Zr2PtPd (P21/m)

Zr2PtPd was built from Hf2PtNi (P21/m) by replacing Hf by Zr, then replacing Ni by Pd.

The geometry is from r2SCAN (VASP, 450 eV cutoff) under symmetry constraints. Single-point runs followed with v2-sregTM (VASP). Values from PBEsol (VASP) and the machine-learned potential MACE-MPA-0 follow a separate relaxation.

Computing times, on virtual CPUs of a shared AMD EPYC server
Method | k-points | One run
r2SCAN (VASP) | 7×8×6 | not given
r2SCAN (GPAW) | 7×8×6 | 27 min on 8 CPUs
PBEsol (VASP) | 7×8×6 | not given
v2-sregTM (VASP) | 7×8×6 | not given
MACE-MPA-0 | n/a | under 1 s on 1 CPU
One run is the wall time to compute the 8-atom cell from scratch, at fixed geometry with those k-points, plus any analysis of its bands, orbitals and charges, which differs between methods.

v2-sregTM is a simplified and regularised form of Tao and Mo's meta-GGA. The density of states is a broadened average over interpolated bands, and can be 20% or more from the value at the Fermi level itself.

Method | Formation energy (eV/atom) | Volume per atom (Å³) | Bulk modulus (GPa) | Density of states at E_F (states/eV per atom)
r2SCAN | −0.976 | 19.07 | n/a | 0.43
PBEsol | −0.897 | 18.59 | n/a | 0.53
MACE-MPA-0 | −0.875 | 19.31 | 133 | n/a
v2-sregTM | n/a | n/a | n/a | 0.53

It has no band gap in r2SCAN. With 9×11×7 k-points in place of 7×8×6, r2SCAN gives a density of states at E_F of 0.47 states/eV per atom. The force field EAM has no result, as it relaxes the parent to another structure.

At 0 K, MACE-MPA-0 finds it unstable, with imaginary vibration in a supercell of 64 atoms (down to 41i cm⁻¹).

data_Zr2PtPd
_symmetry_space_group_name_H-M 'P21/m'
_symmetry_Int_Tables_number 11
_cell_length_a 5.478
_cell_length_b 4.315
_cell_length_c 6.792
_cell_angle_alpha 90
_cell_angle_beta 108.14
_cell_angle_gamma 90
loop_
_atom_site_label
_atom_site_fract_x
_atom_site_fract_y
_atom_site_fract_z
Pd1 0.3172 0.25 0.704
Zr1 0.221 0.75 0.4286
Zr2 0.7819 0.25 0.0693
Pt1 0.3192 0.25 0.2051